Triclinic Hf2SnSTe3Se2 from first principles

This crystal was built from Hf2SnSSe5 (Cm; itself made from HfSe2 by substitution) by replacing 60% of the Se by Te in an ordered pattern.

Method
We optimised the atoms and lattice with plane-wave rVV10 in our DFT code. We then ran mTASK (VASP) on the result. For comparison we relaxed it with r2SCAN+D3(BJ) (our DFT code).

Computing times, on virtual CPUs of a shared AMD EPYC server
Method | k-points | One run
rVV10 (our DFT code) | 6×6×6 | 2 min on 2 CPUs
mTASK (VASP) | 6×6×6 | not given
r2SCAN+D3(BJ) (our DFT code) | 6×6×6 | 2.1 min on 2 CPUs
N12-SX (VASP) | 3×3×3 | not given
HSE06+D3(BJ) (VASP) | 3×3×3 | not given
One run is the wall time to compute the 9-atom cell from scratch, at fixed geometry with those k-points, plus any analysis of its bands, orbitals and charges, which differs between methods.

The formation energy's elemental references include the S8 molecule. mTASK is a more strongly nonlocal form of the meta-GGA TASK, made for the gaps of low-dimensional materials. The density of states is a broadened average over interpolated bands, and can be 20% or more from the value at the Fermi level itself. The geometry comes from the rVV10 functional, which tends to make lattice constants too large, by up to about 3%.

Properties
Property | rVV10 | mTASK | r2SCAN+D3(BJ)
Formation energy (eV/atom) | −0.754 | n/a | −0.927
Volume per atom (Å³) | 30.25 | n/a | 29.49
Bulk modulus (GPa) | n/a | n/a | 21
Density of states within 0.4 eV of E_F (states/eV per atom) | 0.31 | 0.13 | 0.19
Shear modulus (GPa) | n/a | n/a | 13

It has no band gap in rVV10.

Stability
At 0 K, r2SCAN+D3(BJ) finds no imaginary vibration at the zone centre.

Structure
Triclinic, P1 (No. 1), with a = 6.631 Å, b = 6.719 Å, c = 6.966 Å, α = 61.4°, β = 88.2°, γ = 87.2°
S (0.231, 0.011, 0.971)
Se (0.251, 0.651, 0.681), (0.794, 0.042, 0.336)
Te (0.724, 0.677, 0.966), (0.268, 0.355, 0.330), (0.720, 0.304, 0.707)
Sn (0.928, 0.652, 0.339)
Hf (0.043, 0.985, 0.682), (0.042, 0.322, 0.989)